Relaxed structures: KSbP2O8

In KSbP2O8, one O atom in 32 (4-fold site) was replaced by N or As. All runs used one cell of 48 atoms, in which the atoms and the lattice relaxed.

KSbP2O8 (R-3), relaxed in r2SCAN:
{"group": "R-3", "cell": {"a": 4.783, "c": 25.446}, "sites": [["K", "3a", 0, 0, 0], ["O", "6c", 0, 0, 0.2935], ["O", "18f", 0.017, 0.6383, 0.8792], ["P", "6c", 0, 0, 0.2355], ["Sb", "3b", 0, 0, 0.5]]}

KSbP2O8 (R-3), relaxed in PBEsol:
{"group": "R-3", "cell": {"a": 4.788, "c": 25.733}, "sites": [["K", "3a", 0, 0, 0], ["O", "6c", 0, 0, 0.2928], ["O", "18f", 0.0167, 0.3747, 0.8791], ["P", "6c", 0, 0, 0.235], ["Sb", "3b", 0, 0, 0.5]]}

N substituting for O (4-fold site) in KSbP2O8 (R-3), 1 in 32, spin-polarized, relaxed in r2SCAN:
{"group": "R3", "cell": {"a": 9.573, "c": 25.623}, "sites": [["K", "3a", 0, 0, 0.0011], ["K", "9b", 0.005, 0.502, 0.9981], ["N", "3a", 0, 0, 0.703], ["O", "3a", 0, 0, 0.2925], ["O", "9b", 0.0088, 0.3192, 0.1212], ["O", "9b", 0.0088, 0.8189, 0.1209], ["O", "9b", 0.0142, 0.8558, 0.7876], ["O", "9b", 0.0227, 0.6746, 0.5457], ["O", "9b", 0.0236, 0.1757, 0.5467], ["O", "9b", 0.1528, 0.4776, 0.5451], ["O", "9b", 0.1579, 0.0138, 0.2121], ["O", "9b", 0.1678, 0.8309, 0.041], ["O", "9b", 0.169, 0.8304, 0.6263], ["O", "9b", 0.175, 0.1523, 0.4556], ["P", "3a", 0, 0, 0.2348], ["P", "3a", 0, 0, 0.7649], ["P", "9b", 0.1672, 0.8324, 0.0986], ["P", "9b", 0.1672, 0.8321, 0.5687], ["Sb", "3a", 0, 0, 0.5012], ["Sb", "9b", 0.1668, 0.3338, 0.8332]]}

N substituting for O (4-fold site) in KSbP2O8 (R-3), 1 in 32, spin-polarized, relaxed in PBEsol:
{"group": "R3", "cell": {"a": 9.583, "c": 25.902}, "sites": [["K", "3a", 0, 0, 0.4993], ["K", "9b", 0.1682, 0.3372, 0.835], ["N", "3a", 0, 0, 0.7961], ["O", "3a", 0, 0, 0.208], ["O", "9b", 0.0029, 0.502, 0.7917], ["O", "9b", 0.0046, 0.5024, 0.2078], ["O", "9b", 0.0079, 0.6874, 0.621], ["O", "9b", 0.0084, 0.1871, 0.6216], ["O", "9b", 0.012, 0.1581, 0.2878], ["O", "9b", 0.0207, 0.8459, 0.0445], ["O", "9b", 0.0209, 0.3457, 0.0454], ["O", "9b", 0.1542, 0.6753, 0.0456], ["O", "9b", 0.1587, 0.1461, 0.7125], ["O", "9b", 0.1754, 0.0216, 0.9535], ["P", "3a", 0, 0, 0.2654], ["P", "3a", 0, 0, 0.7347], ["P", "9b", 0.0012, 0.5008, 0.7343], ["P", "9b", 0.0015, 0.501, 0.2651], ["Sb", "3a", 0, 0, 0.999], ["Sb", "9b", 0.0006, 0.5003, 0]]}

As substituting for O (4-fold site) in KSbP2O8 (R-3), 1 in 32, spin-polarized, relaxed in r2SCAN:
{"group": "R3", "cell": {"a": 9.642, "c": 26.484}, "sites": [["As", "3a", 0, 0, 0.8159], ["K", "3a", 0, 0, 0.4976], ["K", "9b", 0.1877, 0.3808, 0.8356], ["O", "3a", 0, 0, 0.2141], ["O", "9b", 0.0053, 0.6906, 0.622], ["O", "9b", 0.0093, 0.1902, 0.6243], ["O", "9b", 0.0144, 0.1574, 0.2912], ["O", "9b", 0.021, 0.5144, 0.7869], ["O", "9b", 0.0243, 0.8503, 0.0385], ["O", "9b", 0.0243, 0.5154, 0.2102], ["O", "9b", 0.0247, 0.3487, 0.0444], ["O", "9b", 0.1482, 0.6759, 0.0452], ["O", "9b", 0.1575, 0.1431, 0.7114], ["O", "9b", 0.1776, 0.0293, 0.9503], ["P", "3a", 0, 0, 0.2702], ["P", "3a", 0, 0, 0.734], ["P", "9b", 0.0073, 0.505, 0.7312], ["P", "9b", 0.0084, 0.5067, 0.2657], ["Sb", "3a", 0, 0, 0.994], ["Sb", "9b", 0.1673, 0.8326, 0.3344]]}

As substituting for O (4-fold site) in KSbP2O8 (R-3), 1 in 32, spin-polarized, relaxed in PBEsol:
{"group": "R3", "cell": {"a": 9.663, "c": 26.423}, "sites": [["As", "3a", 0, 0, 0.8175], ["K", "3a", 0, 0, 0.4991], ["K", "9b", 0.1888, 0.3822, 0.8341], ["O", "3a", 0, 0, 0.2131], ["O", "9b", 0.0056, 0.689, 0.6215], ["O", "9b", 0.0093, 0.1882, 0.6237], ["O", "9b", 0.0132, 0.1576, 0.2907], ["O", "9b", 0.0208, 0.514, 0.7877], ["O", "9b", 0.0221, 0.8482, 0.0391], ["O", "9b", 0.0222, 0.5137, 0.2093], ["O", "9b", 0.0229, 0.3467, 0.0448], ["O", "9b", 0.15, 0.6759, 0.0457], ["O", "9b", 0.1583, 0.1446, 0.7127], ["O", "9b", 0.1772, 0.0271, 0.9501], ["P", "3a", 0, 0, 0.2697], ["P", "3a", 0, 0, 0.735], ["P", "9b", 0.0071, 0.5049, 0.7315], ["P", "9b", 0.0076, 0.5061, 0.2654], ["Sb", "3a", 0, 0, 0.9942], ["Sb", "9b", 0.1672, 0.8323, 0.3343]]}
